CoPdSi2 (P4mm)

This crystal was built from CoNiSi2 (Pmm2; itself made from NiSi by substitution) by replacing Ni by Pd.

Structure relaxed by PBE in the program VASP. Relaxed separately: the machine-learned potential PET-OMat-S.

Computing times, on virtual CPUs of a shared server
Method | k-points | One run
PBE (VASP) | 12×11×8 | 90 s on 1 CPU
PET-OMat-S | n/a | under 1 s on 1 CPU
One run is the wall time to compute the 4-atom cell from scratch, at fixed geometry with those k-points, plus any analysis of its bands, orbitals and charges, which differs between methods.

The density of states is a broadened average over interpolated bands, and can be 20% or more from the value at the Fermi level itself. The orbitals' densities at the program's own Fermi level add up to more than the PBE density of states. Two such values in three are over 10% too low, and some by half. The properties listed below are for a state with no moment on Co. The Fermi velocity is from interpolated bands, which at times puts it 10 to 20% too low.

{"space_group": "P4mm (No. 99)", "abc_angstrom": [3.194, 3.194, 5.056], "angles": [90, 90, 90], "sites": [["Si", "1a", 0, 0, 0.1648], ["Si", "1b", 0.5, 0.5, 0.8617], ["Co", "1b", 0.5, 0.5, 0.3131], ["Pd", "1a", 0, 0, 0.6604]]}

Formation energy (eV/atom): PBE gives −0.422, PET-OMat-S gives −0.429
Volume per atom (Å³): PBE gives 12.89, PET-OMat-S gives 12.87
Bulk modulus (GPa): PET-OMat-S gives 172
Density of states at E_F (states/eV per atom): PBE gives 0.47
Mean Fermi velocity (10⁵ m/s): PBE gives 3.7

It has no band gap in PBE, and the states at the Fermi level are mainly Co d.

At 0 K, PET-OMat-S finds a vibration that is very soft or unstable.